Relaxed structures: SnCN2H5I3

A uniaxial stress strained SnCN2H5I3 along [010]. Positive strain is tensile. The atoms and the rest of the lattice relaxed, so that the only stress is the imposed one.

SnCN2H5I3 (Amm2), unstable to distortion according to a learned potential, relaxed in r2SCAN (VASP):
{"group": "Amm2", "cell": {"a": 6.46, "b": 9.036, "c": 8.925}, "sites": [["C", "2a", 0, 0, 0.0869], ["H", "2a", 0, 0, 0.9651], ["H", "4c", 0.19, 0, 0.269], ["H", "4c", 0.309, 0, 0.0936], ["I", "2a", 0, 0, 0.5921], ["I", "4e", 0.5, 0.2286, 0.877], ["N", "4c", 0.1784, 0, 0.1557], ["Sn", "2b", 0.5, 0, 0.6384]]}

SnCN2H5I3 (Amm2), -1.5% uniaxial strain along [010], relaxed in r2SCAN (VASP):
{"group": "Amm2", "cell": {"a": 6.485, "b": 8.643, "c": 9.256}, "sites": [["C", "2a", 0, 0, 0.0891], ["H", "2a", 0, 0, 0.9717], ["H", "4c", 0.1902, 0, 0.2645], ["H", "4c", 0.3078, 0, 0.0954], ["I", "2a", 0, 0, 0.5902], ["I", "4e", 0.5, 0.2426, 0.8924], ["N", "4c", 0.1777, 0, 0.1553], ["Sn", "2b", 0.5, 0, 0.6069]]}

SnCN2H5I3 (Amm2), -1.5% uniaxial strain along [010], relaxed in LDA (VASP):
{"group": "Amm2", "cell": {"a": 6.268, "b": 8.434, "c": 8.804}, "sites": [["C", "2a", 0, 0, 0.0881], ["H", "2a", 0, 0, 0.9629], ["H", "4c", 0.1966, 0, 0.2738], ["H", "4c", 0.3191, 0, 0.0921], ["I", "2a", 0, 0, 0.5799], ["I", "4e", 0.5, 0.2333, 0.8885], ["N", "4c", 0.1835, 0, 0.1573], ["Sn", "2b", 0.5, 0, 0.6188]]}

SnCN2H5I3 (Amm2), +1.5% uniaxial strain along [010], relaxed in r2SCAN (VASP):
{"group": "Amm2", "cell": {"a": 6.461, "b": 8.906, "c": 8.993}, "sites": [["C", "2a", 0, 0, 0.0866], ["H", "2a", 0, 0, 0.9657], ["H", "4c", 0.1905, 0, 0.2672], ["H", "4c", 0.3089, 0, 0.0932], ["I", "2a", 0, 0, 0.5943], ["I", "4e", 0.5, 0.2315, 0.8784], ["N", "4c", 0.1784, 0, 0.1548], ["Sn", "2b", 0.5, 0, 0.6393]]}

SnCN2H5I3 (Amm2), +1.5% uniaxial strain along [010], relaxed in LDA (VASP):
{"group": "Amm2", "cell": {"a": 6.275, "b": 8.691, "c": 8.598}, "sites": [["C", "2a", 0, 0, 0.0865], ["H", "2a", 0, 0, 0.9582], ["H", "4c", 0.195, 0, 0.277], ["H", "4c", 0.319, 0, 0.0913], ["I", "2a", 0, 0, 0.5825], ["I", "4e", 0.5, 0.2304, 0.8869], ["N", "4c", 0.1832, 0, 0.1576], ["Sn", "2b", 0.5, 0, 0.6204]]}

SnCN2H5I3 (Amm2), +3% uniaxial strain along [010], relaxed in r2SCAN (VASP):
{"group": "Amm2", "cell": {"a": 6.46, "b": 9.038, "c": 8.922}, "sites": [["C", "2a", 0, 0, 0.0869], ["H", "2a", 0, 0, 0.9651], ["H", "4c", 0.19, 0, 0.2691], ["H", "4c", 0.309, 0, 0.0936], ["I", "2a", 0, 0, 0.592], ["I", "4e", 0.5, 0.2285, 0.877], ["N", "4c", 0.1784, 0, 0.1557], ["Sn", "2b", 0.5, 0, 0.6384]]}

SnCN2H5I3 (Amm2), +3% uniaxial strain along [010], relaxed in LDA (VASP):
{"group": "Amm2", "cell": {"a": 6.276, "b": 8.819, "c": 8.508}, "sites": [["C", "2a", 0, 0, 0.0858], ["H", "2a", 0, 0, 0.9562], ["H", "4c", 0.1944, 0, 0.2784], ["H", "4c", 0.319, 0, 0.0908], ["I", "2a", 0, 0, 0.5838], ["I", "4e", 0.5, 0.2285, 0.8859], ["N", "4c", 0.1831, 0, 0.1577], ["Sn", "2b", 0.5, 0, 0.6217]]}

SnCN2H5I3 (Amm2), +3% uniaxial strain along [010], other dimensions held, relaxed in r2SCAN (VASP):
{"group": "Amm2", "cell": {"a": 6.472, "b": 9.038, "c": 8.995}, "sites": [["C", "2a", 0, 0, 0.0872], ["H", "2a", 0, 0, 0.9663], ["H", "4c", 0.19, 0, 0.2677], ["H", "4c", 0.3084, 0, 0.0937], ["I", "2a", 0, 0, 0.5927], ["I", "4e", 0.5, 0.2286, 0.8766], ["N", "4c", 0.1782, 0, 0.1554], ["Sn", "2b", 0.5, 0, 0.6403]]}

SnCN2H5I3 (Amm2), +3% uniaxial strain along [010], other dimensions held, relaxed in LDA (VASP):
{"group": "Amm2", "cell": {"a": 6.271, "b": 8.819, "c": 8.699}, "sites": [["C", "2a", 0, 0, 0.0872], ["H", "2a", 0, 0, 0.9604], ["H", "4c", 0.196, 0, 0.2751], ["H", "4c", 0.319, 0, 0.0913], ["I", "2a", 0, 0, 0.5798], ["I", "4e", 0.5, 0.2299, 0.8865], ["N", "4c", 0.1835, 0, 0.1571], ["Sn", "2b", 0.5, 0, 0.6258]]}
